Relaxed structures: ZrTiNbN3

A uniaxial stress strained ZrTiNbN3 along [100]. Positive strain is tensile. Indices refer to the conventional cell of the ordered crystal (Imm2). The atoms and the rest of the lattice relaxed, so that the only stress is the imposed one.

ZrTiNbN3 (Imm2), -0.75% uniaxial strain along [100], relaxed in PBE (VASP):
{"group": "Imm2", "cell": {"a": 3.098, "b": 4.435, "c": 9.466}, "sites": [["N", "2a", 0, 0, 0.0002], ["N", "2a", 0, 0, 0.3409], ["N", "2a", 0, 0, 0.6584], ["Nb", "2b", 0, 0.5, 0.6641], ["Ti", "2b", 0, 0.5, 0.0052], ["Zr", "2b", 0, 0.5, 0.3312]]}

ZrTiNbN3 (Imm2), -1.5% uniaxial strain along [100], relaxed in PBE (VASP):
{"group": "Imm2", "cell": {"a": 3.074, "b": 4.438, "c": 9.495}, "sites": [["N", "2a", 0, 0, 0.0003], ["N", "2a", 0, 0, 0.3412], ["N", "2a", 0, 0, 0.6581], ["Nb", "2b", 0, 0.5, 0.6643], ["Ti", "2b", 0, 0.5, 0.0051], ["Zr", "2b", 0, 0.5, 0.3311]]}

ZrTiNbN3 (Imm2), -2.25% uniaxial strain along [100], relaxed in PBE (VASP):
{"group": "Imm2", "cell": {"a": 3.051, "b": 4.442, "c": 9.525}, "sites": [["N", "2a", 0, 0, 0.0004], ["N", "2a", 0, 0, 0.3414], ["N", "2a", 0, 0, 0.6578], ["Nb", "2b", 0, 0.5, 0.6645], ["Ti", "2b", 0, 0.5, 0.0049], ["Zr", "2b", 0, 0.5, 0.331]]}

ZrTiNbN3 (Imm2), -2.25% uniaxial strain along [100], other dimensions held, relaxed in PBE (VASP):
{"group": "Imm2", "cell": {"a": 3.051, "b": 4.432, "c": 9.435}, "sites": [["N", "2a", 0, 0, 0.0008], ["N", "2a", 0, 0, 0.3415], ["N", "2a", 0, 0, 0.6575], ["Nb", "2b", 0, 0.5, 0.6651], ["Ti", "2b", 0, 0.5, 0.0041], ["Zr", "2b", 0, 0.5, 0.331]]}
